Relaxed structures: Ti8C5

The amount of Zr in Ti8C5 was varied, by putting it in place of one Ti atom (4-fold site) in cells of 52 and 13 atoms. In each cell the atoms and the lattice relaxed.

Zr substituting for Ti (4-fold site) in Ti8C5 (R-3m), 3.12% Zr, relaxed in r2SCAN:
52
Lattice="-6.1211 -3.5412 4.9563 -6.1717 3.5632 -5.0032 -0.0062 -7.0716 -4.9563" pbc="T T T"
Ti -7.66 -4.371 -8.656
Ti -4.672 -4.378 -8.653
Ti -6.172 -1.793 -8.656
C -4.634 -2.635 -7.472
Ti -6.156 -3.521 -6.349
C -6.149 -7.054 -4.974
C -3.092 -1.76 -4.974
Zr -7.672 -2.646 -3.784
Ti -7.633 -7.929 -3.668
Ti -4.652 -7.933 -3.669
Ti -6.128 -5.358 -3.659
Ti -9.232 -5.303 -3.651
Ti -10.729 -2.613 -3.69
Ti -4.551 -2.626 -3.659
Ti -1.583 -2.617 -3.669
Ti -9.228 -0.015 -3.69
Ti -6.15 0.034 -3.651
Ti -3.077 -0.038 -3.668
Ti -3.064 -5.306 -3.648
C -3.07 -8.837 -2.48
C -7.683 -6.183 -2.499
C -4.607 -6.188 -2.497
C -1.537 -6.188 -2.486
C -9.256 -3.538 -2.482
C -3.071 -3.529 -2.497
C -0.009 -3.535 -2.48
C -10.764 -0.861 -2.523
C -4.614 -0.868 -2.499
C -7.691 -0.827 -2.482
C -6.156 1.789 -2.516
C -6.106 -3.55 -2.427
Ti -9.231 -1.746 -1.366
Ti -6.15 -7.069 -1.343
Ti -9.218 -7.018 -1.331
Ti -3.09 -7.02 -1.33
Ti -10.734 -4.445 -1.323
Ti -7.736 -4.442 -1.32
Ti -4.562 -4.441 -1.317
Ti -1.593 -4.426 -1.33
Ti -3.08 -1.753 -1.343
Ti -6.149 -1.692 -1.32
Ti -7.645 0.905 -1.323
Ti -4.658 0.879 -1.331
C -3.126 -5.271 -0.032
Ti -6.13 -3.536 1.321
C -7.665 -4.416 2.467
C -9.206 -1.76 2.453
C -6.135 -1.767 2.467
Ti -6.133 -5.255 3.647
Ti -7.623 -2.674 3.641
Ti -4.643 -2.674 3.647
C -6.119 -3.543 4.954

Zr substituting for Ti (4-fold site) in Ti8C5 (R-3m), 3.12% Zr, relaxed in PBEsol:
52
Lattice="-6.0753 -3.5145 4.9154 -6.1235 3.5354 -4.9601 -0.006 -7.0186 -4.9154" pbc="T T T"
Ti -7.602 -4.34 -8.585
Ti -4.634 -4.347 -8.582
Ti -6.124 -1.779 -8.585
C -4.598 -2.616 -7.41
Ti -6.107 -3.496 -6.287
C -6.102 -7.003 -4.933
C -3.067 -1.747 -4.933
Zr -7.612 -2.627 -3.754
Ti -10.647 -2.595 -3.66
Ti -9.158 -0.015 -3.66
Ti -7.576 -7.87 -3.64
Ti -4.615 -7.874 -3.64
Ti -9.16 -5.264 -3.628
Ti -6.082 -5.316 -3.631
Ti -3.041 -5.266 -3.624
Ti -4.518 -2.607 -3.631
Ti -1.57 -2.6 -3.64
Ti -6.103 0.032 -3.628
Ti -3.053 -0.037 -3.64
C -3.047 -8.771 -2.46
C -7.624 -6.136 -2.478
C -4.572 -6.141 -2.475
C -1.525 -6.142 -2.463
C -9.184 -3.513 -2.462
C -3.048 -3.503 -2.475
C -0.008 -3.509 -2.46
C -10.681 -0.855 -2.5
C -4.579 -0.862 -2.478
C -1.532 -0.869 -2.468
C -7.631 -0.823 -2.462
C -6.109 1.775 -2.494
C -6.059 -3.524 -2.41
Ti -9.148 -6.966 -1.317
Ti -6.102 -7.015 -1.323
Ti -3.067 -6.969 -1.315
Ti -10.653 -4.411 -1.308
Ti -7.676 -4.407 -1.306
Ti -4.529 -4.407 -1.303
Ti -1.58 -4.393 -1.315
Ti -9.159 -1.734 -1.346
Ti -6.102 -1.682 -1.306
Ti -3.057 -1.741 -1.323
Ti -7.588 0.898 -1.308
Ti -4.622 0.872 -1.317
C -3.102 -5.231 -0.031
Ti -6.083 -3.51 1.303
C -6.088 -1.753 2.447
C -9.136 -1.747 2.434
Ti -6.087 -5.217 3.619
Ti -7.566 -2.654 3.614
Ti -4.606 -2.653 3.619
C -6.073 -3.516 4.913

Zr substituting for Ti (4-fold site) in Ti8C5 (R-3m), 3.12% Zr, relaxed in HSE06:
52
Lattice="-6.0837 -3.5192 4.9333 -6.1339 3.5414 -4.9796 -0.0058 -7.0282 -4.9333" pbc="T T T"
Ti -4.642 -4.351 -8.611
Ti -7.614 -4.345 -8.615
Ti -6.134 -1.781 -8.615
C -4.605 -2.619 -7.437
Ti -6.118 -3.499 -6.324
C -6.111 -7.01 -4.951
C -3.074 -1.75 -4.951
Zr -7.625 -2.629 -3.763
Ti -4.622 -7.885 -3.651
Ti -10.663 -2.599 -3.671
Ti -1.572 -2.602 -3.651
Ti -9.171 -0.014 -3.671
Ti -7.586 -7.881 -3.649
Ti -9.176 -5.27 -3.628
Ti -6.09 -5.323 -3.64
Ti -3.043 -5.274 -3.625
Ti -4.524 -2.612 -3.64
Ti -6.114 0.034 -3.628
Ti -3.058 -0.037 -3.649
C -3.051 -8.783 -2.469
C -4.578 -6.15 -2.485
C -1.527 -6.15 -2.474
C -7.636 -6.145 -2.488
C -9.202 -3.518 -2.469
C -3.052 -3.508 -2.485
C -0.009 -3.513 -2.469
C -4.586 -0.862 -2.488
C -7.644 -0.82 -2.469
C -6.118 1.778 -2.504
C -6.068 -3.528 -2.412
Ti -9.175 -1.734 -1.366
Ti -9.161 -6.976 -1.326
Ti -6.112 -7.025 -1.343
Ti -3.071 -6.978 -1.324
Ti -10.67 -4.418 -1.318
Ti -7.689 -4.414 -1.315
Ti -4.533 -4.414 -1.312
Ti -1.582 -4.399 -1.324
Ti -6.112 -1.682 -1.315
Ti -3.061 -1.742 -1.343
Ti -7.598 0.902 -1.318
Ti -4.629 0.874 -1.326
C -3.106 -5.238 -0.033
Ti -6.093 -3.514 1.318
C -9.15 -1.749 2.442
C -7.617 -4.389 2.455
C -4.564 -4.396 2.467
C -6.097 -1.756 2.455
Ti -6.095 -5.223 3.628
Ti -7.576 -2.657 3.622
Ti -4.614 -2.657 3.628
C -6.081 -3.521 4.93

Zr substituting for Ti (4-fold site) in Ti8C5 (R-3m), 12.5% Zr, relaxed in r2SCAN:
13
Lattice="3.1597 1.7279 5.061 -3.052 1.7621 4.9822 0.0835 -3.6004 5.061" pbc="T T T"
C -1.526 0.881 2.492
Ti 0.036 -0.021 3.641
Zr -1.45 0.837 6.219
Ti 0.124 -1.889 6.403
Ti 1.698 0.837 6.403
C 1.665 -2.704 7.614
C 0.13 -0.075 7.617
C 3.175 -0.09 7.614
Ti -1.515 -0.951 8.709
Ti 0.066 1.788 8.709
Ti 1.694 -0.978 8.801
C 3.185 -1.839 10.098
Ti 0.16 -0.093 11.446

Zr substituting for Ti (4-fold site) in Ti8C5 (R-3m), 12.5% Zr, relaxed in PBEsol:
13
Lattice="3.1343 1.7157 5.0168 -3.0294 1.749 4.9402 0.0813 -3.5722 5.0168" pbc="T T T"
C -1.515 0.875 2.472
Ti 0.036 -0.021 3.618
Zr -1.439 0.831 6.165
Ti 0.12 -1.872 6.346
Ti 1.682 0.832 6.346
C 1.65 -2.683 7.545
C 0.128 -0.074 7.55
C 3.149 -0.088 7.545
Ti -1.506 -0.942 8.637
Ti 0.063 1.775 8.637
Ti 1.677 -0.968 8.728
C 3.158 -1.823 10.01
Ti 0.158 -0.091 11.339

Zr substituting for Ti (4-fold site) in Ti8C5 (R-3m), 12.5% Zr, relaxed in HSE06:
13
Lattice="3.1392 1.7181 5.0389 -3.0352 1.7524 4.9622 0.0817 -3.5777 5.0389" pbc="T T T"
Ti 0.033 -0.019 3.618
Zr -1.444 0.833 6.196
Ti 0.123 -1.875 6.377
Ti 1.685 0.831 6.377
C 1.654 -2.685 7.583
C 0.128 -0.074 7.585
C 3.152 -0.09 7.583
Ti -1.507 -0.945 8.671
Ti 0.065 1.778 8.671
Ti 1.681 -0.97 8.76
C 3.163 -1.826 10.052
Ti 0.154 -0.089 11.403
C 1.703 -0.983 12.557
